Relaxed structures from a DFT study of B on Si's site in GeSi (F-43m); ordered model

They can include metastable forms, forms that only their symmetry keeps from distorting, and reference structures, such as a clean host or a free molecule. Many lattices were held, and may come from another functional.

A supercell with the defect (1 B, 32 Ge and 31 Si atoms, charge -1), relaxed in r2SCAN:
64
Lattice="0 11.1066 0 -11.1066 0 0 0 0 11.1066" pbc="T T T"
Ge -5.563 0 0
Ge -2.767 2.776 0
Ge -5.572 5.535 0.006
Ge 0 5.543 0
Ge -8.33 8.339 0
Ge -2.758 8.348 0.006
Ge -10.963 0.143 0.143
Ge -8.473 2.633 0.143
B -9.719 1.388 1.388
Si -4.165 1.388 1.388
Si -6.986 4.12 1.374
Si -1.344 4.12 1.402
Si -9.718 6.941 1.388
Si -4.165 6.941 1.388
Si -6.986 9.763 1.402
Si -1.344 9.763 1.374
Ge -8.473 0.143 2.633
Ge -10.964 2.633 2.633
Ge -2.767 -0.001 2.776
Ge -5.563 2.776 2.776
Ge -8.33 5.543 2.776
Ge -2.758 5.534 2.77
Ge -5.572 8.348 2.77
Ge 0 8.339 2.776
Si -6.987 1.374 4.12
Si -1.344 1.402 4.12
Si -9.732 4.12 4.12
Si -9.705 9.763 4.12
Si -4.163 4.161 4.161
Si -6.945 6.943 4.161
Si -1.385 6.939 4.161
Si -4.167 9.721 4.161
Ge -5.572 0.006 5.534
Ge 0 0 5.543
Ge -8.33 2.776 5.543
Ge -2.758 2.77 5.535
Ge -11.1 5.534 5.535
Ge -8.337 8.348 5.535
Ge -5.554 5.552 5.552
Ge -2.776 8.331 5.552
Si -9.718 1.388 6.941
Si -4.165 1.388 6.941
Si -6.945 4.161 6.943
Si -1.385 4.161 6.94
Si -9.718 6.941 6.941
Si -4.165 6.941 6.941
Si -6.945 9.721 6.939
Si -1.385 9.721 6.943
Ge -8.33 0 8.339
Ge -2.758 0.006 8.348
Ge -5.572 2.77 8.348
Ge 0 2.776 8.339
Ge -8.336 5.535 8.348
Ge -2.776 5.552 8.331
Ge -11.1 8.348 8.348
Ge -5.554 8.331 8.331
Si -4.167 4.161 9.721
Si -6.945 6.94 9.721
Si -1.385 6.943 9.722
Si -4.163 9.721 9.722
Si -6.987 1.402 9.763
Si -1.343 1.374 9.763
Si -9.704 4.12 9.763
Si -9.732 9.763 9.763

A supercell with the defect (1 B, 108 Ge and 107 Si atoms, charge -1), relaxed in r2SCAN:
216
Lattice="0 16.6599 0 -16.6599 0 0 0 0 16.6599" pbc="T T T"
Ge -11.121 -0.001 -0.001
Ge -5.548 0.003 0.002
Ge -8.335 2.774 0.003
Ge -2.761 2.778 -0.001
Ge -11.137 5.523 0.01
Ge -0.001 5.539 -0.001
Ge -5.55 5.551 0
Ge -13.886 8.325 0.003
Ge -8.337 8.322 0.003
Ge -2.774 8.328 0
Ge -16.657 11.112 0.002
Ge -11.109 11.109 0
Ge -5.545 11.115 0.003
Ge -13.882 13.899 -0.001
Ge -8.332 13.886 0
Ge -2.746 13.914 0.007
Ge -16.511 0.149 0.145
Ge -14.033 2.627 0.149
B -15.274 1.386 1.391
Si -9.731 1.388 1.389
Si -4.153 1.388 1.388
Si -12.548 4.112 1.376
Si -1.338 4.113 1.402
Si -6.942 4.162 1.389
Si -15.272 6.929 1.389
Si -9.736 6.924 1.387
Si -4.149 6.925 1.391
Si -12.498 9.718 1.389
Si -6.942 9.718 1.388
Si -1.386 9.718 1.388
Si -15.272 12.507 1.388
Si -9.735 12.511 1.391
Si -4.148 12.511 1.386
Si -12.547 15.322 1.402
Si -6.942 15.274 1.388
Si -1.337 15.323 1.372
Ge -14.029 0.149 2.628
Ge -16.511 2.631 2.628
Ge -8.334 0.003 2.774
Ge -2.759 0.001 2.776
Ge -11.121 2.778 2.777
Ge -5.548 2.775 2.774
Ge -13.882 5.539 2.777
Ge -2.746 5.524 2.768
Ge -8.333 5.551 2.776
Ge -16.657 8.326 2.774
Ge -11.109 8.327 2.776
Ge -5.545 8.323 2.773
Ge -13.885 11.112 2.774
Ge -8.337 11.114 2.773
Ge -2.773 11.111 2.775
Ge -11.136 13.913 2.768
Ge -5.549 13.887 2.775
Ge 0.001 13.901 2.776
Si -12.547 1.374 4.114
Si -1.337 1.404 4.113
Si -15.285 4.113 4.114
Si -15.256 15.323 4.113
Si -6.942 1.388 4.162
Si -9.724 4.16 4.161
Si -4.157 4.162 4.162
Si -12.5 6.936 4.161
Si -6.941 6.939 4.163
Si -1.385 6.932 4.162
Si -15.272 9.718 4.162
Si -9.721 9.719 4.163
Si -4.162 9.718 4.162
Si -12.498 12.503 4.162
Si -6.942 12.497 4.162
Si -1.383 12.502 4.16
Si -9.727 15.275 4.162
Si -4.158 15.277 4.16
Ge -11.136 0.009 5.523
Ge -5.549 0.001 5.549
Ge 0.001 0.001 5.536
Ge -13.882 2.778 5.538
Ge -2.746 2.77 5.523
Ge -16.651 5.524 5.523
Ge -5.549 5.55 5.549
Ge -2.772 8.327 5.549
Ge -11.11 11.11 5.549
Ge 0.001 11.111 5.549
Ge -13.89 13.914 5.523
Ge -8.333 13.887 5.549
Ge -8.332 2.776 5.55
Ge -11.108 5.552 5.552
Ge -13.883 8.328 5.55
Ge -8.33 8.33 5.551
Ge -5.552 11.107 5.551
Ge -2.774 13.886 5.551
Si -15.272 1.388 6.93
Si -9.735 1.386 6.926
Si -4.148 1.391 6.925
Si -12.499 4.161 6.937
Si -6.941 4.162 6.94
Si -1.385 4.162 6.933
Si -15.274 6.925 6.926
Si -9.72 6.94 6.941
Si -4.164 6.94 6.94
Si -12.497 9.719 6.94
Si -6.942 9.718 6.941
Si -1.386 9.718 6.939
Si -15.269 12.511 6.925
Si -9.72 12.496 6.94
Si -4.163 12.497 6.94
Si -12.498 15.275 6.933
Si -6.942 15.274 6.939
Si -1.383 15.277 6.935
Ge -13.885 0.003 8.325
Ge -8.337 0.003 8.322
Ge -2.773 0.001 8.326
Ge -16.657 2.775 8.325
Ge -11.109 2.776 8.327
Ge -5.545 2.774 8.322
Ge -13.884 5.551 8.327
Ge -8.33 5.551 8.33
Ge -2.773 5.55 8.326
Ge -16.657 8.323 8.322
Ge -11.108 8.33 8.33
Ge -5.552 8.33 8.329
Ge -13.886 11.115 8.322
Ge -8.33 11.107 8.329
Ge -2.774 11.107 8.329
Ge -11.11 13.887 8.326
Ge -5.552 13.886 8.329
Ge 0.001 13.887 8.326
Si -12.498 1.388 9.719
Si -6.942 1.388 9.719
Si -1.386 1.388 9.718
Si -15.272 4.162 9.719
Si -9.721 4.162 9.72
Si -4.163 4.162 9.718
Si -12.498 6.939 9.72
Si -6.942 6.94 9.719
Si -1.386 6.939 9.718
Si -15.272 9.718 9.718
Si -9.72 9.718 9.719
Si -4.164 9.718 9.718
Si -12.497 12.497 9.718
Si -6.942 12.496 9.718
Si -1.386 12.497 9.719
Si -15.272 15.274 9.718
Si -9.721 15.274 9.718
Si -4.162 15.274 9.719
Ge -16.657 0.003 11.111
Ge -11.109 0.001 11.109
Ge -5.545 0.003 11.113
Ge -13.886 2.774 11.111
Ge -8.337 2.773 11.114
Ge -2.774 2.776 11.109
Ge -11.111 5.549 11.111
Ge -5.553 5.551 11.107
Ge 0.001 5.551 11.109
Ge -13.887 8.322 11.114
Ge -8.331 8.329 11.108
Ge -2.775 8.33 11.106
Ge -16.657 11.114 11.113
Ge -11.108 11.107 11.107
Ge -5.552 11.108 11.107
Ge -13.883 13.886 11.109
Ge -8.33 13.885 11.106
Ge -2.772 13.887 11.109
Si -15.272 1.388 12.508
Si -9.736 1.389 12.512
Si -4.149 1.386 12.512
Si -12.5 4.16 12.506
Si -6.943 4.162 12.498
Si -1.385 4.16 12.501
Si -15.27 6.924 12.512
Si -9.721 6.939 12.497
Si -4.164 6.94 12.497
Si -12.498 9.716 12.498
Si -6.942 9.718 12.496
Si -1.386 9.719 12.497
Si -15.274 12.511 12.512
Si -9.72 12.496 12.497
Si -4.164 12.496 12.496
Si -12.5 15.275 12.501
Si -6.941 15.274 12.497
Si -1.385 15.275 12.504
Ge -13.882 -0.001 13.898
Ge -8.333 0.001 13.886
Ge -2.747 0.008 13.913
Ge -11.137 2.767 13.914
Ge -5.55 2.776 13.886
Ge -0.001 2.778 13.898
Ge -13.893 5.523 13.914
Ge -8.334 5.549 13.888
Ge -2.775 5.552 13.884
Ge -11.111 8.325 13.888
Ge -5.553 8.33 13.885
Ge 0.001 8.327 13.886
Ge -13.884 11.109 13.886
Ge -8.33 11.107 13.885
Ge -2.773 11.11 13.886
Ge -16.651 13.913 13.913
Ge -11.108 13.885 13.884
Ge -5.549 13.887 13.886
Si -12.548 1.401 15.325
Si -6.942 1.388 15.275
Si -1.338 1.374 15.323
Si -15.259 4.112 15.325
Si -9.729 4.16 15.276
Si -4.16 4.161 15.276
Si -12.5 6.931 15.276
Si -6.943 6.939 15.275
Si -1.385 6.936 15.276
Si -15.272 9.718 15.275
Si -9.721 9.716 15.275
Si -4.163 9.719 15.274
Si -12.499 12.5 15.276
Si -6.941 12.497 15.274
Si -1.385 12.503 15.275
Si -15.285 15.322 15.323
Si -9.724 15.275 15.276
Si -4.157 15.275 15.275

A supercell with the defect (1 B, 32 Ge and 31 Si atoms, charge -1), relaxed in HSE06 with r2SCAN's correction to the forces for the k-mesh:
64
Lattice="0 11.0927 0 -11.0927 0 0 0 0 11.0927" pbc="T T T"
Ge -5.556 0.001 -0.001
Ge -2.762 2.774 -0.001
Ge -5.564 5.529 0.005
Ge 0.001 5.537 -0.001
Ge -8.319 8.331 -0.001
Ge -2.754 8.339 0.006
Ge -10.947 0.146 0.144
Ge -8.464 2.629 0.144
B -9.707 1.386 1.387
Si -4.161 1.386 1.387
Si -6.979 4.114 1.372
Si -1.342 4.113 1.402
Si -9.707 6.932 1.387
Si -4.161 6.932 1.388
Si -6.979 9.751 1.401
Si -1.342 9.751 1.373
Ge -8.464 0.146 2.627
Ge -10.947 2.629 2.627
Ge -2.763 0 2.773
Ge -5.556 2.774 2.772
Ge -8.319 5.537 2.772
Ge -2.754 5.528 2.766
Ge -5.564 8.339 2.766
Ge 0 8.33 2.773
Si -6.979 1.371 4.115
Si -1.342 1.4 4.115
Si -9.721 4.113 4.115
Si -9.693 9.751 4.115
Si -4.159 4.155 4.157
Si -6.937 6.934 4.157
Si -1.384 6.93 4.157
Si -4.163 9.708 4.157
Ge -5.565 0.007 5.527
Ge 0 0 5.536
Ge -8.319 2.774 5.535
Ge -2.754 2.767 5.527
Ge -11.085 5.528 5.527
Ge -5.546 5.546 5.545
Ge -8.326 8.339 5.527
Ge -2.772 8.321 5.545
Si -9.707 1.386 6.934
Si -4.161 1.386 6.934
Si -6.937 4.156 6.935
Si -1.384 4.155 6.932
Si -9.707 6.932 6.934
Si -4.161 6.932 6.934
Si -6.937 9.709 6.932
Si -1.384 9.708 6.936
Ge -8.319 0.001 8.329
Ge -2.754 0.007 8.338
Ge -5.564 2.768 8.337
Ge 0.001 2.774 8.329
Ge -8.325 5.529 8.337
Ge -2.771 5.546 8.32
Ge -11.085 8.339 8.338
Ge -5.546 8.322 8.32
Si -4.162 4.156 9.71
Si -6.937 6.931 9.71
Si -1.384 6.934 9.711
Si -4.159 9.709 9.711
Si -6.979 1.401 9.752
Si -1.342 1.371 9.752
Si -9.692 4.114 9.752
Si -9.721 9.751 9.752

A supercell with the defect (1 B, 32 Ge and 31 Si atoms, charge -1), relaxed in PBEsol with r2SCAN's correction to the forces for the k-mesh:
64
Lattice="0 11.1205 0 -11.1205 0 0 0 0 11.1205" pbc="T T T"
Ge -5.57 0.001 -0.001
Ge -2.769 2.781 0
Ge -5.579 5.541 0.007
Ge 0.001 5.551 -0.001
Ge -8.34 8.351 -0.001
Ge -2.76 8.36 0.006
Ge -10.97 0.151 0.149
Ge -8.491 2.629 0.151
B -9.733 1.388 1.392
Si -4.171 1.389 1.391
Si -6.999 4.122 1.375
Si -1.343 4.122 1.406
Si -9.731 6.95 1.391
Si -4.171 6.95 1.391
Si -6.999 9.778 1.406
Si -1.343 9.778 1.374
Ge -8.489 0.151 2.629
Ge -10.97 2.632 2.629
Ge -2.769 0.001 2.78
Ge -5.57 2.781 2.779
Ge -2.76 5.541 2.773
Ge -8.339 5.55 2.779
Ge -5.579 8.361 2.773
Ge 0.001 8.352 2.779
Si -6.999 1.374 4.122
Si -1.343 1.407 4.123
Si -9.747 4.122 4.123
Si -9.714 9.778 4.123
Si -4.169 4.166 4.167
Si -1.387 6.948 4.167
Si -6.954 6.952 4.167
Si -4.172 9.733 4.167
Ge -5.58 0.008 5.54
Ge 0.001 0.001 5.549
Ge -8.34 2.781 5.549
Ge -2.76 2.774 5.54
Ge -11.113 5.541 5.54
Ge -8.347 8.36 5.54
Ge -5.561 5.56 5.559
Ge -2.779 8.342 5.559
Si -1.387 4.166 6.949
Si -6.954 9.733 6.949
Si -9.731 1.389 6.951
Si -4.171 1.389 6.951
Si -6.955 4.166 6.952
Si -9.731 6.95 6.951
Si -4.171 6.95 6.951
Si -1.387 9.733 6.952
Ge -2.778 5.56 8.341
Ge -5.561 8.342 8.341
Ge -8.339 0.001 8.35
Ge -2.76 0.007 8.359
Ge -5.579 2.773 8.36
Ge 0.001 2.781 8.35
Ge -8.347 5.541 8.359
Ge -11.113 8.361 8.359
Si -4.172 4.166 9.735
Si -6.954 6.948 9.735
Si -1.387 6.952 9.734
Si -4.169 9.733 9.734
Si -6.999 1.405 9.779
Si -1.343 1.374 9.779
Si -9.715 4.122 9.779
Si -9.747 9.778 9.779
